MoBiF6 (R-3)

The starting structure is a calculated one from the Alexandria database (agm003764338).

Structure relaxed by r2SCAN in our DFT code. Also run on that structure: the hybrid HSE06 (our DFT code). Relaxed separately: PBEsol (our DFT code) and the machine-learned potential PET-OMat-S.

Computing times, on virtual CPUs of a shared AMD EPYC server
Method | k-points | One run
r2SCAN (our DFT code) | 6×6×6 | 51 s on 1 CPU
r2SCAN (VASP) | 6×6×6 | not given
PBEsol (our DFT code) | 6×6×6 | 46 s on 1 CPU
r2SCAN (our DFT code, second run) | 6×6×6 | 28 s on 1 CPU
HSE06 (our DFT code) | 3×3×3 | 46 s on 1 CPU
HISS (our DFT code) | 3×3×3 | 60 s on 1 CPU
PET-OMat-S | n/a | under 1 s on 1 CPU
PBEsol+DMFT (w2dynamics) | 8×8×8 | not given
One run is the wall time to compute the 8-atom cell from scratch, at fixed geometry with those k-points, plus any analysis of its bands, orbitals and charges, which differs between methods. Semilocal runs correct the energies, forces and stresses of HSE06 (our DFT code) and HISS (our DFT code) for a coarse k-mesh, and a single run's time leaves them out. DMFT's k-points and times are for primitive cells, which can have fewer atoms, and one run covers its bands and all the iterations of its loop.

Spin-orbit coupling is left out of the properties listed below, though the crystal holds Bi. The HSE06 k-mesh is coarse, which can put its gap about 0.05 eV off. Bulk MoBiF6 was computed with parallel spins. At its relaxed geometry under PBEsol, the lower of two antiparallel starts ends within 15 meV per magnetic atom, so the true order is left open.

Property | r2SCAN | HSE06 | PBEsol | PET-OMat-S
Band gap (eV) | 2.27 | 3.46 | 1.38 | n/a
Formation energy (eV/atom) | −2.547 | n/a | −2.257 | n/a
Spin moment per atom (μB) | 0.38 | 0.38 | 0.38 | n/a
Volume per atom (Å³) | 16.20 | n/a | 17.29 | 19.41
Bulk modulus (GPa) | n/a | n/a | 9 | 6
Harmonic-mean electron mass (m_e) | 0.832 | 0.793 | 0.800 | n/a
Shear modulus (GPa) | n/a | n/a | 12 | 13
Debye temperature from elasticity (K) | n/a | n/a | 194 | 203
Highest TO phonon at Γ (cm⁻¹) | n/a | n/a | 547 | 566

In r2SCAN the valence edge is mainly Mo d; the conduction edge is mainly Bi p and Mo d. The hybrid HISS in our DFT code disagrees on the band gap, giving 4.46 eV. Dynamical mean-field theory (PBEsol+DMFT in w2dynamics; U = 3.7 eV and J = 0.53 eV on Mo d; a static U of 12 eV on F p) describes the paramagnet at 600 K. Such results depend on U and J, and a gap is typically 0.6 eV off. The paramagnet is an insulator, whose states are 91% Mo d just below the gap and 74% just above. It has a gap of about 2.7 eV and unscreened d moments of up to 2.9 μB.

At 0 K, PBEsol finds no imaginary vibration at the zone centre.

{"space_group": "R-3 (No. 148, hexagonal axes)", "abc_angstrom": [5.387, 5.387, 15.471], "angles": [90, 90, 120], "sites": [["F", "18f", 0.0225, 0.3674, 0.2463], ["Mo", "3b", 0, 0, 0.5], ["Bi", "3a", 0, 0, 0]]}

Bi has 6 F at 2.27 Å; Mo has 6 F at 2.05 Å.